Tetragonal AlSc2Hf from first principles

This crystal was built from MgSc2Hf (P4/mmm) by replacing Mg by Al.

How was it computed?
Structure relaxed by r2SCAN in a DFT program. Relaxed separately: the hybrid HSE06.

Computing times, on virtual CPUs of a shared AMD EPYC server
Method | k-points | One run
r2SCAN | 12×12×4 | 34 s on 1 CPU
r2SCAN+SOC | 12×12×4 | 71 s on 1 CPU
HSE06 | 10×10×3 | 67 s on 2 CPUs
One run is the wall time to compute the 4-atom cell from scratch, at fixed geometry with those k-points, plus any analysis of its bands, orbitals and charges, which differs between methods.

The plasma energy is the unscreened one, from the bands' slopes on the Fermi surface, which was sampled on a fine grid of its own, and not on the k-mesh. It is not the plasmon's energy, which is shifted by transitions between bands. Among metals that have been measured, Drude fits to optical data mostly come within 10% of such values for simple and noble metals. They are up to about 40% lower for transition metals and their compounds, and lower still for strongly correlated ones. The mean over directions is a root mean square. Spin-orbit coupling can matter with Hf: in tests on metals with 5d elements, it lowered the plasma energy by 5% typically and 17% at most. The resistivity is only the part that phonons cause in a perfect, ordered crystal, by the Boltzmann equation with harmonic phonons and no thermal expansion. In tests, half of 74 compounds measured 1.1 to 2 times r2SCAN's value, or 1.2 to 2.1 times PBEsol's, in part from their defects. A quarter measured more, carbides often several times as much, and a few about a third less than was computed. Spin-orbit coupling is left out, and can matter with Hf: in tests with Ta, W, Re, Ir and Pt, leaving it out put the resistivity 4 to 36% low. The mean over directions is the inverse of the mean conductivity, and is near a polycrystal's value. HSE06 tends to make a metal's bands too wide and its moments too large, so a GGA is often nearer to measurement.

Where are the atoms?
{"space_group": "P4/mmm (No. 123)", "abc_angstrom": [3.23, 3.23, 8.189], "angles": [90, 90, 90], "sites": [["Al", "1c", 0.5, 0.5, 0], ["Sc", "2g", 0, 0, 0.2318], ["Hf", "1d", 0.5, 0.5, 0.5]]}

What does the calculation predict?
Property | r2SCAN | HSE06
Formation energy (eV/atom) | −0.240 | −0.242
Volume per atom (Å³) | 21.35 | 21.53
Resistivity from phonons at 300 K (mean over directions), in μΩ cm | 43.9 | n/a
Drude plasma energy (mean over directions), in eV | 3.77 | n/a

It has no band gap in r2SCAN, and the states at the Fermi level are mainly Sc d and Hf d. It has none in HSE06 either.

What is known of its stability?
At 0 K, r2SCAN finds no imaginary vibration in a supercell of 128 atoms.